Relaxed structures: Pd2Au3In2

In Pd2Au3In2, every Au atom was replaced by Co, Ni or Cu. Each began in the structure of Pd2Au3In2, and the atoms and the lattice relaxed within its symmetry.

Pd2Au3In2 (C2/m), relaxed in HSE06:
{"group": "C2/m", "cell": {"a": 8.745, "b": 4.199, "c": 6.865, "beta": 101.35}, "sites": [["Au", "2a", 0, 0, 0], ["Au", "4i", 0.1391, 0, 0.4218], ["In", "4i", 0.084, 0.5, 0.7414], ["Pd", "4i", 0.2136, 0.5, 0.1501]]}

Pd2Cu3In2 (C2/m), relaxed in r2SCAN:
{"group": "C2/m", "cell": {"a": 8.549, "b": 3.934, "c": 6.376, "beta": 99.45}, "sites": [["Cu", "2a", 0, 0, 0], ["Cu", "4i", 0.138, 0, 0.4247], ["In", "4i", 0.0839, 0.5, 0.7242], ["Pd", "4i", 0.205, 0.5, 0.1525]]}

Pd2Cu3In2 (C2/m), relaxed in HSE06:
{"group": "C2/m", "cell": {"a": 8.486, "b": 3.993, "c": 6.506, "beta": 101.38}, "sites": [["Cu", "2a", 0, 0, 0], ["Cu", "4i", 0.142, 0, 0.4271], ["In", "4i", 0.0824, 0.5, 0.7273], ["Pd", "4i", 0.2059, 0.5, 0.1516]]}

Pd2Cu3In2 (C2/m), held on the lattice of Pd2Au3In2, relaxed in PBEsol:
{"group": "C2/m", "cell": {"a": 8.765, "b": 4.138, "c": 6.732, "beta": 100.09}, "sites": [["Cu", "2a", 0, 0, 0], ["Cu", "4i", 0.142, 0, 0.424], ["In", "4i", 0.0847, 0.5, 0.7341], ["Pd", "4i", 0.2063, 0.5, 0.1546]]}

Pd2Cu3In2 (C2/m), held on the lattice of Pd2Au3In2, relaxed in r2SCAN:
{"group": "C2/m", "cell": {"a": 8.838, "b": 4.156, "c": 6.805, "beta": 99.74}, "sites": [["Cu", "2a", 0, 0, 0], ["Cu", "4i", 0.1382, 0, 0.4239], ["In", "4i", 0.0885, 0.5, 0.7343], ["Pd", "4i", 0.2023, 0.5, 0.1555]]}
